In7AlAs2Sb6 (Pm)

This crystal was derived from Ga7AlAs2Sb6 (Pm; itself made from GaSb by substitution) by replacing Ga by In.

The geometry is from r2SCAN (VASP, 520 eV cutoff) under symmetry constraints. Single-point runs followed with the hybrid HSE06 (VASP). Values from PBEsol (VASP) and the machine-learned potential PET-MAD-S 1.6 follow a separate relaxation.

Computing times, on virtual CPUs of a shared AMD EPYC server
Method | k-points | One run
r2SCAN (VASP) | 4×7×3 | not given
r2SCAN (GPAW) | 4×7×3 | 33 min on 8 CPUs
PBEsol (VASP) | 4×7×3 | not given
r2SCAN+D4 (VASP) | 4×7×3 | not given
HSE06 (VASP) | 2×4×2 | not given
PET-MAD-S 1.6 | n/a | under 1 s on 1 CPU
One run is the wall time to compute the 16-atom cell from scratch, at fixed geometry with those k-points, plus any analysis of its bands, orbitals and charges, which differs between methods.

Spin-orbit coupling is left out of the properties listed below, though the crystal holds Sb.

The crystal is monoclinic (Pm). Its primitive cell in fractional coordinates:
a, b, c = 9.044, 4.527, 12.778 Å; α, β, γ = 90°, 90.09°, 90°
Al 0.0138 0 0.006
In 0.4899 0 0.9947
In 0.2458 0.5 0.2311
In 0.7514 0.5 0.2438
In 0.4984 0 0.4969
In 0.0007 0 0.5029
In 0.7423 0.5 0.7646
In 0.2576 0.5 0.7605
As 0.2431 0 0.1143
As 0.4966 0.5 0.8809
Sb 0.758 0 0.1139
Sb 0.4949 0.5 0.3658
Sb 0.0033 0.5 0.3716
Sb 0.7466 0 0.6316
Sb 0.2532 0 0.6308
Sb 0.0043 0.5 0.8907

Al has 1 As at 2.49 and 3 Sb at 2.69 to 2.70 Å.

Band gap (eV): r2SCAN gives 0.00, HSE06 gives 0.22, PBEsol gives 0.00
Formation energy (eV/atom): r2SCAN gives −0.274, PBEsol gives −0.103, PET-MAD-S 1.6 gives −0.267
Volume per atom (Å³): r2SCAN gives 32.70, PBEsol gives 32.24, PET-MAD-S 1.6 gives 32.50
Bulk modulus (GPa): PET-MAD-S 1.6 gives 47

It has no band gap in r2SCAN.

At 0 K, PET-MAD-S 1.6 finds no imaginary vibration in a supercell of 32 atoms.